Computed properties of Ni2Pd2GeSi (P4/mmm)

This crystal was derived from Pt4GeSi (P4/mmm) by replacing Pt by Ni, then making a 2 + 2 superlattice of Ni and Pd (001) planes.

VASP relaxed the cell in r2SCAN, with PBE PAW potentials (Si, Ni, Ge_d, Pd), a 500 eV cutoff, Gaussian smearing of 0.1 eV. A copy was also relaxed with the machine-learned potential MACE-MPA-0.

Computing times, on virtual CPUs of a shared Intel Xeon server
Method | k-points | One run
r2SCAN (VASP) | 9×9×3 | 4.4 min on 4 CPUs
mTASK (VASP) | 9×9×3 | 34 min on 2 CPUs
MACE-MPA-0 | n/a | under 1 s on 1 CPU
One run is the wall time to compute the 12-atom cell from scratch, at fixed geometry with those k-points, plus any analysis of its bands, orbitals and charges, which differs between methods.

The properties listed below are for a state with no moment on Ni. The density of states is a broadened average over interpolated bands, and can be 20% or more from the value at the Fermi level itself.

data_Ni2Pd2GeSi
_symmetry_space_group_name_H-M 'P4/mmm'
_symmetry_Int_Tables_number 123
_cell_length_a 3.976
_cell_length_b 3.976
_cell_length_c 10.847
_cell_angle_alpha 90
_cell_angle_beta 90
_cell_angle_gamma 90
loop_
_atom_site_label
_atom_site_fract_x
_atom_site_fract_y
_atom_site_fract_z
Si1 0.5 0.5 0
Si2 0.5 0.5 0.5
Ge1 0 0 0.2764
Pd1 0 0.5 0.1304
Ni1 0 0.5 0.3873

Formation energy (eV/atom): r2SCAN gives −0.388, MACE-MPA-0 gives −0.403
Volume per atom (Å³): r2SCAN gives 14.29, MACE-MPA-0 gives 14.73
Bulk modulus (GPa): MACE-MPA-0 gives 141
Density of states within 0.4 eV of E_F (states/eV per atom): r2SCAN gives 0.45

It has no band gap in r2SCAN, and the states at the Fermi level are mainly Ni d and Pd d.

At 0 K, MACE-MPA-0 finds no imaginary vibration in a supercell of 48 atoms.